Relaxed structures: Pb4SnS2Te3

Biaxial strain was applied to Pb4SnS2Te3 in the (001) plane. Positive strain is tensile. Indices refer to the conventional cell of the ordered crystal (C2/m). On the tetragonal axes of the simpler crystal in which S and Te aren't told apart, (001) is of the type {110}. The atoms and the rest of the lattice relaxed, so that the only stress is the imposed one.

Pb4SnS2Te3 (C2/m), -1% biaxial strain in the (001) plane, relaxed in PBEsol (VASP):
{"group": "C2/m", "cell": {"a": 13.691, "b": 6.173, "c": 9.746, "beta": 134.34}, "sites": [["Pb", "4i", 0.1164, 0, 0.4131], ["Pb", "4i", 0.177, 0.5, 0.7631], ["S", "4i", 0.0974, 0.5, 0.3837], ["Sn", "2b", 0, 0.5, 0], ["Te", "2a", 0, 0, 0], ["Te", "4i", 0.2003, 0, 0.8119]]}

Pb4SnS2Te3 (C2/m), -0.5% biaxial strain in the (001) plane, relaxed in PBEsol (VASP):
{"group": "C2/m", "cell": {"a": 13.76, "b": 6.205, "c": 9.774, "beta": 134.69}, "sites": [["Pb", "4i", 0.1168, 0, 0.4131], ["Pb", "4i", 0.177, 0.5, 0.7639], ["S", "4i", 0.0976, 0.5, 0.384], ["Sn", "2b", 0, 0.5, 0], ["Te", "2a", 0, 0, 0], ["Te", "4i", 0.2001, 0, 0.8114]]}

Pb4SnS2Te3 (C2/m), +0.5% biaxial strain in the (001) plane, relaxed in PBEsol (VASP):
{"group": "C2/m", "cell": {"a": 13.812, "b": 6.267, "c": 9.763, "beta": 134.62}, "sites": [["Pb", "4i", 0.0883, 0, 0.4112], ["Pb", "4i", 0.2041, 0.5, 0.8216], ["S", "4i", 0.2137, 0, 0.8117], ["Sn", "2b", 0, 0.5, 0], ["Te", "2a", 0, 0, 0], ["Te", "4i", 0.1108, 0.5, 0.411]]}

Pb4SnS2Te3 (C2/m), +1% biaxial strain in the (001) plane, relaxed in PBEsol (VASP):
{"group": "C2/m", "cell": {"a": 13.771, "b": 6.298, "c": 9.754, "beta": 134.28}, "sites": [["Pb", "4i", 0.0889, 0, 0.4118], ["Pb", "4i", 0.2043, 0.5, 0.8222], ["S", "4i", 0.2138, 0, 0.8121], ["Sn", "2b", 0, 0.5, 0], ["Te", "2a", 0, 0, 0], ["Te", "4i", 0.1106, 0.5, 0.411]]}

Pb4SnS2Te3 (C2/m), +1% biaxial strain in the (001) plane, other dimensions held, relaxed in PBEsol (VASP):
{"group": "C2/m", "cell": {"a": 13.855, "b": 6.298, "c": 9.821, "beta": 134.68}, "sites": [["Pb", "4i", 0.0892, 0, 0.4122], ["Pb", "4i", 0.2045, 0.5, 0.8223], ["S", "4i", 0.2133, 0, 0.8118], ["Sn", "2b", 0, 0.5, 0], ["Te", "2a", 0, 0, 0], ["Te", "4i", 0.1103, 0.5, 0.4107]]}
